Relaxed structures: MgZnS2

Films of MgZnS2 with (110) faces were cut to different thicknesses. Each has the bulk's composition, and bare surfaces. The in-plane lattice was held at the bulk's, and all atoms relaxed.

MgZnS2 (I-42d), relaxed in r2SCAN+D4:
{"group": "I-42d", "cell": {"a": 5.519, "c": 10.97}, "sites": [["Mg", "4a", 0, 0, 0], ["S", "8d", 0.2349, 0.25, 0.625], ["Zn", "4b", 0, 0, 0.5]]}

The (110) surface of MgZnS2 (I-42d), 3.9 Å film, relaxed in r2SCAN:
8
Lattice="6.7547 -0.0076 0 -2.2074 6.3838 0 0 0 15.0883" pbc="T T F"
S 4.547 4.169 6.397
S 1.699 1.061 6.7
Zn 4.41 6.185 7.287
Mg -0.425 2.93 7.461
Mg 2.952 2.927 7.627
Zn 1.032 6.189 7.801
S 5.077 1.058 8.389
S 1.17 4.173 8.692

The (110) surface of MgZnS2 (I-42d), 3.9 Å film, relaxed in PBEsol:
8
Lattice="6.7224 0.0001 0 -2.1896 6.3558 0 0 0 15.0883" pbc="T T F"
S 4.541 4.162 6.382
S 1.676 1.063 6.696
Zn 4.378 6.164 7.288
Mg -0.396 2.912 7.453
Mg 2.965 2.912 7.636
Zn 1.016 6.163 7.8
S 5.037 1.063 8.392
S 1.18 4.162 8.707

The (110) surface of MgZnS2 (I-42d), 3.9 Å film, relaxed in r2SCAN+D4:
8
Lattice="6.7338 -0.01 0 -2.2029 6.3633 0 0 0 15.0883" pbc="T T F"
S 4.533 4.152 6.39
S 1.687 1.065 6.693
Zn 4.386 6.162 7.288
Mg -0.411 2.916 7.447
Mg 2.956 2.911 7.641
Zn 1.019 6.167 7.8
S 5.054 1.06 8.395
S 1.167 4.157 8.698

The (110) surface of MgZnS2 (I-42d), 5.9 Å film, relaxed in r2SCAN:
12
Lattice="6.7547 -0.0076 0 -2.2074 6.3838 0 0 0 17.0399" pbc="T T F"
S 4.521 4.043 6.428
S 2.19 0.758 6.519
Mg 2.378 3.115 6.823
Zn -2.021 6.214 6.952
S 5.488 0.82 8.442
Zn 3.222 0.107 8.52
Mg 5.535 3.267 8.52
S 1.079 4.116 8.598
Zn 2.495 3.067 10.088
Mg -2.104 6.31 10.217
S 2.27 0.871 10.521
S 4.471 3.973 10.612

The (110) surface of MgZnS2 (I-42d), 5.9 Å film, relaxed in PBEsol:
12
Lattice="6.7224 0.0001 0 -2.1896 6.3558 0 0 0 17.0399" pbc="T T F"
S 4.51 4.024 6.413
S 2.179 0.739 6.517
Mg 2.37 3.095 6.854
Zn -2.009 6.176 6.961
S 5.446 0.823 8.421
Zn 3.194 0.119 8.52
Mg 5.502 3.268 8.52
S 1.073 4.116 8.618
Zn 2.495 3.066 10.079
Mg -2.077 6.285 10.186
S 2.278 0.877 10.523
S 4.463 3.959 10.627

The (110) surface of MgZnS2 (I-42d), 5.9 Å film, relaxed in r2SCAN+D4:
12
Lattice="6.7338 -0.01 0 -2.2029 6.3633 0 0 0 17.0399" pbc="T T F"
S 4.509 4.024 6.425
S 2.188 0.753 6.516
Mg 2.364 3.107 6.817
Zn -2.018 6.196 6.953
S 5.471 0.816 8.444
Zn 3.21 0.107 8.52
Mg 5.514 3.256 8.52
S 1.074 4.101 8.596
Zn 2.484 3.056 10.087
Mg -2.104 6.293 10.223
S 2.266 0.863 10.524
S 4.461 3.956 10.615

The (110) surface of MgZnS2 (I-42d), 5.9 Å film, relaxed in HSE06:
12
Lattice="6.7807 -0.0124 0 -2.2204 6.4069 0 0 0 17.0399" pbc="T T F"
S 4.532 4.049 6.431
S 2.2 0.768 6.512
Mg 2.391 3.119 6.828
Zn -2.039 6.245 6.93
S 5.515 0.824 8.449
Zn 3.24 0.101 8.52
Mg 5.555 3.273 8.52
S 1.077 4.121 8.59
Zn 2.492 3.079 10.11
Mg -2.111 6.327 10.212
S 2.27 0.867 10.527
S 4.488 3.988 10.609

The (110) surface of MgZnS2 (I-42d), 7.8 Å film, relaxed in r2SCAN:
16
Lattice="6.7547 -0.0076 0 -2.2074 6.3838 0 0 0 18.9915" pbc="T T F"
S 4.529 4.054 6.398
S 2.197 0.756 6.484
Mg 2.434 3.084 6.923
Zn -1.989 6.202 7.021
Zn 3.287 0.067 8.396
Mg 5.581 3.242 8.41
S 5.531 0.795 8.504
S 1.101 4.109 8.632
S 2.205 0.917 10.359
S 4.427 3.987 10.488
Mg 6.685 0.05 10.582
Zn 2.183 3.259 10.595
Zn -0.886 3.01 11.97
Mg 1.33 6.276 12.068
S 1.094 3.948 12.507
S 5.632 0.862 12.593

The (110) surface of MgZnS2 (I-42d), 7.8 Å film, relaxed in PBEsol:
16
Lattice="6.7224 0.0001 0 -2.1896 6.3558 0 0 0 18.9915" pbc="T T F"
S 4.521 4.042 6.391
S 2.187 0.742 6.477
Mg 2.436 3.064 6.964
Zn -1.972 6.169 7.041
Zn 3.264 0.078 8.39
Mg 5.557 3.243 8.415
S 5.495 0.797 8.501
S 1.1 4.111 8.659
S 2.195 0.933 10.333
S 4.4 3.975 10.491
Mg 6.651 0.065 10.577
Zn 2.169 3.256 10.601
Zn -0.877 2.991 11.951
Mg 1.341 6.242 12.027
S 1.092 3.92 12.514
S 5.615 0.864 12.601

The (110) surface of MgZnS2 (I-42d), 7.8 Å film, relaxed in r2SCAN+D4:
16
Lattice="6.7338 -0.01 0 -2.2029 6.3633 0 0 0 18.9915" pbc="T T F"
S 4.516 4.036 6.397
S 2.195 0.751 6.484
Mg 2.421 3.076 6.922
Zn -1.986 6.183 7.026
Zn 3.276 0.067 8.4
Mg 5.561 3.229 8.409
S 5.515 0.79 8.51
S 1.096 4.094 8.635
S 2.197 0.913 10.357
S 4.413 3.972 10.482
Mg 6.662 0.047 10.582
Zn 2.174 3.249 10.592
Zn -0.884 3.001 11.966
Mg 1.319 6.258 12.07
S 1.094 3.933 12.508
S 5.617 0.854 12.595

The (110) surface of MgZnS2 (I-42d), 7.8 Å film, relaxed in HSE06:
16
Lattice="6.7807 -0.0124 0 -2.2204 6.4069 0 0 0 18.9915" pbc="T T F"
S 4.539 4.059 6.4
S 2.206 0.767 6.474
Mg 2.446 3.089 6.927
Zn -2.008 6.232 7.001
Zn 3.303 0.061 8.389
Mg 5.601 3.248 8.407
S 5.556 0.8 8.508
S 1.1 4.113 8.625
S 2.21 0.91 10.367
S 4.445 4.003 10.484
Mg 6.711 0.045 10.584
Zn 2.193 3.264 10.603
Zn -0.898 3.029 11.991
Mg 1.336 6.293 12.065
S 1.095 3.97 12.518
S 5.649 0.856 12.592

The (110) surface of MgZnS2 (I-42d), 9.8 Å film, relaxed in r2SCAN:
20
Lattice="6.7547 -0.0076 0 -2.2074 6.3838 0 0 0 20.9431" pbc="T T F"
S 4.553 4.023 6.412
S 2.218 0.729 6.501
Mg 2.443 3.064 6.884
Zn -1.978 6.18 6.99
Zn 3.285 0.055 8.444
S 5.528 0.787 8.449
Mg 5.582 3.229 8.457
S 1.108 4.09 8.59
S 2.241 0.88 10.415
Mg 6.682 0.044 10.472
Zn 2.214 3.231 10.472
S 4.446 3.971 10.528
S 1.041 3.997 12.354
Mg 3.312 0.047 12.486
S 5.604 0.894 12.494
Zn 5.565 3.253 12.499
Zn -1.939 6.233 13.953
Mg 2.446 3.068 14.059
S 4.581 4.042 14.442
S 2.227 0.761 14.531

The (110) surface of MgZnS2 (I-42d), 9.8 Å film, relaxed in PBEsol:
20
Lattice="6.7224 0.0001 0 -2.1896 6.3558 0 0 0 20.9431" pbc="T T F"
S 4.547 4.008 6.407
S 2.209 0.711 6.503
Mg 2.445 3.043 6.919
Zn -1.961 6.144 7.014
Zn 3.261 0.063 8.447
S 5.49 0.788 8.447
Mg 5.555 3.229 8.466
S 1.106 4.087 8.608
S 2.232 0.888 10.404
Mg 6.644 0.056 10.472
Zn 2.203 3.223 10.472
S 4.42 3.956 10.539
S 1.029 3.979 12.335
Mg 3.289 0.052 12.477
S 5.576 0.909 12.496
Zn 5.536 3.252 12.496
Zn -1.915 6.209 13.929
Mg 2.452 3.053 14.024
S 4.58 4.036 14.44
S 2.225 0.751 14.536

The (110) surface of MgZnS2 (I-42d), 9.8 Å film, relaxed in r2SCAN+D4:
20
Lattice="6.7338 -0.01 0 -2.2029 6.3633 0 0 0 20.9431" pbc="T T F"
S 4.54 4.004 6.415
S 2.216 0.724 6.504
Mg 2.43 3.056 6.885
Zn -1.974 6.161 6.996
Zn 3.274 0.055 8.45
S 5.511 0.783 8.456
Mg 5.561 3.217 8.461
S 1.102 4.075 8.595
S 2.234 0.875 10.417
Mg 6.662 0.041 10.472
Zn 2.205 3.219 10.472
S 4.431 3.956 10.526
S 1.037 3.984 12.348
Mg 3.301 0.047 12.482
S 5.586 0.888 12.487
Zn 5.545 3.24 12.493
Zn -1.937 6.213 13.947
Mg 2.433 3.06 14.058
S 4.568 4.023 14.439
S 2.224 0.757 14.529

The (110) surface of MgZnS2 (I-42d), 9.8 Å film, relaxed in HSE06:
20
Lattice="6.7807 -0.0124 0 -2.2204 6.4069 0 0 0 20.9431" pbc="T T F"
S 4.563 4.029 6.411
S 2.227 0.74 6.489
Mg 2.456 3.07 6.882
Zn -1.996 6.21 6.966
Zn 3.301 0.051 8.436
S 5.554 0.792 8.452
Mg 5.602 3.236 8.452
S 1.107 4.095 8.576
S 2.246 0.875 10.421
Mg 6.71 0.038 10.472
Zn 2.22 3.24 10.472
S 4.465 3.986 10.522
S 1.049 4.014 12.367
Mg 3.325 0.044 12.491
S 5.62 0.886 12.492
Zn 5.587 3.257 12.507
Zn -1.962 6.259 13.977
Mg 2.458 3.072 14.061
S 2.238 0.768 14.532
S 4.586 4.048 14.455
